Trigonal MgYCoCu3 from first principles

This crystal was derived from MgYCu4 (F-43m) by replacing 25% of the Cu by Co in an ordered pattern.

Method
The geometry is from r2SCAN (VASP, 500 eV cutoff) under symmetry constraints. Values from PBEsol (GPAW) and the machine-learned potential SevenNet-l3i5 follow a separate relaxation.

Computing times, on virtual CPUs of a shared Intel Xeon server
Method | k-points | One run
r2SCAN (VASP) | 9×9×9 | not given
PBEsol (GPAW) | 9×9×9 | 1.8 min on 4 CPUs
LAK (VASP) | 9×9×9 | not given
r2SCAN-L (VASP) | 9×9×9 | not given
SevenNet-l3i5 | n/a | under 1 s on 1 CPU
PBEsol+DMFT (w2dynamics) | 10×10×10 | not given
One run is the wall time to compute the 6-atom cell from scratch, at fixed geometry with those k-points, plus any analysis of its bands, orbitals and charges, which differs between methods. DMFT's k-points and times are for primitive cells, which can have fewer atoms, and one run covers its bands and all the iterations of its loop.

The properties listed below are for a state with no moment on Co. The density of states is a broadened average over interpolated bands, and can be 20% or more from the value at the Fermi level itself.

Structure
The crystal is trigonal (R3m). Its primitive cell in JSON:
{"lattice_angstrom": [[0.0, 3.5246, 3.5246], [3.5662, -0.0416, 3.5662], [3.5246, 3.5246, 0.0]], "species": ["Mg", "Co", "Cu", "Cu", "Cu", "Y"], "fractional": [[0.7483, 0.7551, 0.7483], [0.3765, 0.8706, 0.3765], [0.3755, 0.377, 0.8721], [0.3755, 0.377, 0.3755], [0.8721, 0.377, 0.3755], [0.0022, 0.9934, 0.0022]]}

Stability
At 0 K, SevenNet-l3i5 finds no imaginary vibration in a supercell of 48 atoms. Its r2SCAN energy of mixing from MgYCu4 and MgYCo4 in the F-43m structure is +81 meV/atom.

Properties
Method | Formation energy (eV/atom) | Volume per atom (Å³) | Bulk modulus (GPa) | Density of states within 0.4 eV of E_F (states/eV per atom)
r2SCAN | −0.119 | 14.85 | n/a | 0.63
PBEsol | −0.182 | 14.60 | n/a | 0.67
SevenNet-l3i5 | −0.201 | 15.30 | 112 | n/a

It has no band gap in r2SCAN. Dynamical mean-field theory (PBEsol+DMFT in w2dynamics; U = 7.3 eV and J = 0.88 eV on Co d) describes the paramagnet at 600 K. Such results depend on U and J. The paramagnet is a Fermi liquid. It has a mass enhancement of 1.2 and no large unscreened d moment.